Relaxed structures: PtCu5

In PtCu5, a fraction x of the Pt atoms was replaced by Co. Every composition used one cell of 12 atoms with 2 of these sites, and the atoms and the lattice relaxed.

PtCu5 (P2/m), relaxed in r2SCAN+rVV10:
{"group": "P2/m", "cell": {"a": 3.668, "b": 3.648, "c": 5.685, "beta": 108.75}, "sites": [["Cu", "1e", 0.5, 0.5, 0], ["Cu", "2m", 0.3293, 0, 0.6584], ["Cu", "2n", 0.1703, 0.5, 0.3408], ["Pt", "1a", 0, 0, 0]]}

CoPtCu10 (C2/m), spin-polarized, relaxed in PBEsol:
{"group": "C2/m", "cell": {"a": 7.277, "b": 7.199, "c": 5.627, "beta": 108.88}, "sites": [["Co", "2a", 0, 0, 0], ["Cu", "4e", 0.25, 0.25, 0], ["Cu", "4i", 0.1617, 0, 0.6647], ["Cu", "4i", 0.17, 0.5, 0.6625], ["Cu", "8j", 0.0842, 0.2455, 0.3361], ["Pt", "2b", 0, 0.5, 0]]}

CoPtCu10 (C2/m), spin-polarized, relaxed in r2SCAN+rVV10:
{"group": "C2/m", "cell": {"a": 7.293, "b": 7.211, "c": 5.648, "beta": 108.73}, "sites": [["Co", "2a", 0, 0, 0], ["Cu", "4e", 0.25, 0.25, 0], ["Cu", "4i", 0.1627, 0, 0.6626], ["Cu", "4i", 0.1684, 0.5, 0.662], ["Cu", "8j", 0.0845, 0.2462, 0.3375], ["Pt", "2b", 0, 0.5, 0]]}

CoPtCu10 (C2/m), spin-polarized, relaxed in HSE06:
{"group": "C2/m", "cell": {"a": 7.38, "b": 7.327, "c": 5.783, "beta": 108.51}, "sites": [["Co", "2a", 0, 0, 0], ["Cu", "4e", 0.25, 0.25, 0], ["Cu", "4i", 0.1641, 0, 0.661], ["Cu", "4i", 0.1675, 0.5, 0.6641], ["Cu", "8j", 0.084, 0.2479, 0.3359], ["Pt", "2b", 0, 0.5, 0]]}

CoCu5 (P2/m), spin-polarized, relaxed in r2SCAN:
{"group": "P2/m", "cell": {"a": 3.619, "b": 3.596, "c": 5.604, "beta": 108.76}, "sites": [["Co", "1a", 0, 0, 0], ["Cu", "1e", 0.5, 0.5, 0], ["Cu", "2m", 0.3333, 0, 0.6665], ["Cu", "2n", 0.1667, 0.5, 0.3334]]}

CoCu5 (P2/m), spin-polarized, relaxed in PBEsol:
{"group": "P2/m", "cell": {"a": 3.58, "b": 3.536, "c": 5.586, "beta": 108.68}, "sites": [["Co", "1a", 0, 0, 0], ["Cu", "1e", 0.5, 0.5, 0], ["Cu", "2m", 0.3342, 0, 0.6683], ["Cu", "2n", 0.1656, 0.5, 0.3312]]}

CoCu5 (P2/m), spin-polarized, relaxed in r2SCAN+rVV10:
{"group": "P2/m", "cell": {"a": 3.603, "b": 3.581, "c": 5.58, "beta": 108.77}, "sites": [["Co", "1a", 0, 0, 0], ["Cu", "1e", 0.5, 0.5, 0], ["Cu", "2m", 0.3333, 0, 0.6665], ["Cu", "2n", 0.1667, 0.5, 0.3335]]}
